Relaxed structures: BaAg6P2

One point defect at a time was put into BaAg6P2: P vacancy; Ag vacancy (14-fold site). The perfect cell has 36 atoms. Its lattice was held, and the atoms relaxed.

BaAg6P2 (P4/mmm), relaxed in r2SCAN:
{"group": "P4/mmm", "cell": {"a": 4.306, "c": 9.823}, "sites": [["Ag", "1b", 0, 0, 0.5], ["Ag", "1d", 0.5, 0.5, 0.5], ["Ag", "4i", 0, 0.5, 0.3035], ["Ba", "1a", 0, 0, 0], ["P", "2h", 0.5, 0.5, 0.1658]]}

BaAg6P2 (P4/mmm), relaxed in PBEsol:
{"group": "P4/mmm", "cell": {"a": 4.25, "c": 9.519}, "sites": [["Ag", "1b", 0, 0, 0.5], ["Ag", "1d", 0.5, 0.5, 0.5], ["Ag", "4i", 0, 0.5, 0.2987], ["Ba", "1a", 0, 0, 0], ["P", "2h", 0.5, 0.5, 0.154]]}

A neutral P vacancy in BaAg6P2 (P4/mmm), 36-atom cell, relaxed in r2SCAN:
{"group": "I4mm", "cell": {"a": 8.611, "c": 19.645}, "sites": [["Ag", "2a", 0, 0, 0.4976], ["Ag", "2a", 0, 0, 0.9994], ["Ag", "4b", 0, 0.5, 0.0017], ["Ag", "8c", 0.2485, 0.2485, 0.0001], ["Ag", "8d", 0, 0.2424, 0.5983], ["Ag", "8d", 0, 0.2436, 0.4028], ["Ag", "8d", 0, 0.2454, 0.9009], ["Ag", "8d", 0, 0.2466, 0.0992], ["Ba", "8c", 0.2495, 0.2495, 0.2483], ["P", "2a", 0, 0, 0.1728], ["P", "2a", 0, 0, 0.6874], ["P", "2a", 0, 0, 0.8167], ["P", "4b", 0, 0.5, 0.1635], ["P", "4b", 0, 0.5, 0.3355]]}

A neutral P vacancy in BaAg6P2 (P4/mmm), 36-atom cell, relaxed in PBEsol:
{"group": "I4mm", "cell": {"a": 8.499, "c": 19.039}, "sites": [["Ag", "2a", 0, 0, 0.4981], ["Ag", "2a", 0, 0, 0.9997], ["Ag", "4b", 0, 0.5, 0.0008], ["Ag", "8c", 0.2492, 0.2492, 0], ["Ag", "8d", 0, 0.2451, 0.6015], ["Ag", "8d", 0, 0.2453, 0.4005], ["Ag", "8d", 0, 0.2475, 0.8985], ["Ag", "8d", 0, 0.2516, 0.1004], ["Ba", "8c", 0.2463, 0.2463, 0.2493], ["P", "2a", 0, 0, 0.1695], ["P", "2a", 0, 0, 0.6876], ["P", "2a", 0, 0, 0.8153], ["P", "4b", 0, 0.5, 0.1734], ["P", "4b", 0, 0.5, 0.327]]}

A neutral Ag vacancy (14-fold site) in BaAg6P2 (P4/mmm), 36-atom cell, relaxed in r2SCAN:
{"group": "I4/mmm", "cell": {"a": 8.611, "c": 19.645}, "sites": [["Ag", "2a", 0, 0, 0], ["Ag", "4c", 0, 0.5, 0], ["Ag", "8h", 0.25, 0.25, 0.5], ["Ag", "16n", 0, 0.2491, 0.403], ["Ag", "16n", 0, 0.2529, 0.0982], ["Ba", "8f", 0.25, 0.25, 0.25], ["P", "4e", 0, 0, 0.1635], ["P", "4e", 0, 0, 0.3382], ["P", "8g", 0, 0.5, 0.17]]}

A neutral Ag vacancy (14-fold site) in BaAg6P2 (P4/mmm), 36-atom cell, relaxed in PBEsol:
{"group": "I4/mmm", "cell": {"a": 8.499, "c": 19.039}, "sites": [["Ag", "2a", 0, 0, 0], ["Ag", "4c", 0, 0.5, 0], ["Ag", "8h", 0.2486, 0.2486, 0], ["Ag", "16n", 0, 0.2504, 0.4016], ["Ag", "16n", 0, 0.255, 0.1007], ["Ba", "8f", 0.25, 0.25, 0.25], ["P", "4e", 0, 0, 0.1662], ["P", "4e", 0, 0, 0.3358], ["P", "8g", 0, 0.5, 0.1795]]}
